Relaxed structures: Sc2InAlO6

In Sc2InAlO6, a fraction x of the Sc atoms was replaced by Y. Every composition used one cell of 10 atoms with 2 of these sites, and the atoms and the lattice relaxed.

Sc2InAlO6 (R3), relaxed in SCAN (VASP):
{"group": "R3", "cell": {"a": 5.248, "c": 13.841}, "sites": [["Al", "3a", 0, 0, 0.3504], ["In", "3a", 0, 0, 0.6393], ["O", "9b", 0.0012, 0.6312, 0.0842], ["O", "9b", 0.0626, 0.3725, 0.9219], ["Sc", "3a", 0, 0, 0.1385], ["Sc", "3a", 0, 0, 0.8535]]}

YScInAlO6 (R3), relaxed in PBE (GPAW):
{"group": "R3", "cell": {"a": 5.407, "c": 14.261}, "sites": [["Al", "3a", 0, 0, 0.6516], ["In", "3a", 0, 0, 0.3556], ["O", "9b", 0.0248, 0.6868, 0.252], ["O", "9b", 0.0606, 0.3893, 0.4121], ["Sc", "3a", 0, 0, 0.8609], ["Y", "3a", 0, 0, 0.1395]]}

YScInAlO6 (R3), relaxed in LDA (VASP):
{"group": "R3", "cell": {"a": 5.326, "c": 13.943}, "sites": [["Al", "3a", 0, 0, 0.6513], ["In", "3a", 0, 0, 0.356], ["O", "9b", 0.0263, 0.6882, 0.252], ["O", "9b", 0.0632, 0.3903, 0.4121], ["Sc", "3a", 0, 0, 0.8613], ["Y", "3a", 0, 0, 0.1391]]}

YScInAlO6 (R3), relaxed in SCAN (VASP):
{"group": "R3", "cell": {"a": 5.365, "c": 14.13}, "sites": [["Al", "3a", 0, 0, 0.6518], ["In", "3a", 0, 0, 0.3551], ["O", "9b", 0.0273, 0.6878, 0.2527], ["O", "9b", 0.0628, 0.3894, 0.4117], ["Sc", "3a", 0, 0, 0.8612], ["Y", "3a", 0, 0, 0.1387]]}

Y2InAlO6 (R3), relaxed in LDA (VASP):
{"group": "R3", "cell": {"a": 5.406, "c": 14.158}, "sites": [["Al", "3a", 0, 0, 0.6519], ["In", "3a", 0, 0, 0.3569], ["O", "9b", 0.0037, 0.2795, 0.7421], ["O", "9b", 0.0547, 0.7172, 0.2515], ["Y", "3a", 0, 0, 0.1407], ["Y", "3a", 0, 0, 0.8696]]}

Y2InAlO6 (R3), relaxed in SCAN (VASP):
{"group": "R3", "cell": {"a": 5.447, "c": 14.35}, "sites": [["Al", "3a", 0, 0, 0.3479], ["In", "3a", 0, 0, 0.6436], ["O", "9b", 0.0054, 0.617, 0.0811], ["O", "9b", 0.0567, 0.3866, 0.925], ["Y", "3a", 0, 0, 0.1305], ["Y", "3a", 0, 0, 0.8597]]}
